Relaxed structures: BiSbSeTe2

In a sheet of BiSbSeTe2, one Bi atom in 4 was replaced by Mg, Cd or Sn. All runs used one cell of 20 atoms, in which the atoms and the in-plane lattice relaxed.

Mg substituting for Bi in a sheet of BiSbSeTe2, 1 in 4, relaxed in PBEsol (VASP):
20
Lattice="0 -8.4066 0 7.2255 4.2033 0 0 0 20.1346" pbc="T T F"
Te 4.95 -2.102 6.541
Te 1.213 -4.343 6.631
Te 1.213 0.14 6.631
Te 4.747 2.102 6.687
Sb 6.065 -4.238 8.246
Bi 2.403 -2.102 8.174
Sb 6.065 0.035 8.246
Mg 2.412 -6.305 8.449
Se 0.105 -6.305 10.03
Se 3.544 -4.3 10.043
Se 3.544 0.097 10.043
Se 7.222 2.102 10.057
Sb 1.195 -4.222 11.768
Bi 4.822 -2.102 11.842
Sb 1.195 0.019 11.768
Bi 4.788 2.102 11.876
Te 2.332 -2.102 13.526
Te 2.274 -6.305 13.566
Te 6.083 -4.17 13.611
Te 6.083 -0.033 13.611

Cd substituting for Bi in a sheet of BiSbSeTe2, 1 in 4, spin-polarized, relaxed in PBEsol (VASP):
20
Lattice="0 -8.3885 0 7.2625 4.1943 0 0 0 20.1346" pbc="T T F"
Te 1.161 -4.247 6.586
Te 4.935 -2.097 6.555
Te 1.161 0.053 6.586
Te 4.917 2.097 6.655
Cd 2.47 -6.291 8.213
Bi 2.42 -2.097 8.236
Sb 6.1 -4.206 8.29
Sb 6.1 0.012 8.29
Se 0.083 -6.291 10.096
Se 3.56 -4.277 10.055
Se 3.56 0.083 10.055
Se 7.254 2.097 10.057
Sb 1.198 -4.213 11.795
Bi 4.827 -2.097 11.835
Sb 1.198 0.019 11.795
Bi 4.826 2.097 11.881
Te 2.299 -6.291 13.575
Te 6.115 -4.165 13.618
Te 2.328 -2.097 13.555
Te 6.115 -0.029 13.618

Sn substituting for Bi in a sheet of BiSbSeTe2, 1 in 4, relaxed in PBEsol (VASP):
20
Lattice="0 -8.3898 0 7.287 4.1949 0 0 0 20.1346" pbc="T T F"
Te 1.141 -4.235 6.536
Te 4.93 -2.097 6.537
Te 1.141 0.04 6.536
Te 4.893 2.097 6.591
Bi 2.412 -2.097 8.236
Sn 2.412 -6.292 8.272
Sb 6.08 -4.197 8.289
Sb 6.08 0.002 8.289
Se 0.063 -6.292 10.032
Se 3.616 -4.249 10.042
Se 3.616 0.054 10.042
Se 0.007 -2.097 10.074
Sb 1.212 -4.207 11.83
Sb 1.212 0.012 11.83
Bi 4.858 -2.097 11.876
Bi 4.866 2.097 11.892
Te 2.361 -6.292 13.607
Te 6.164 -4.185 13.63
Te 2.351 -2.097 13.574
Te 6.164 -0.01 13.63
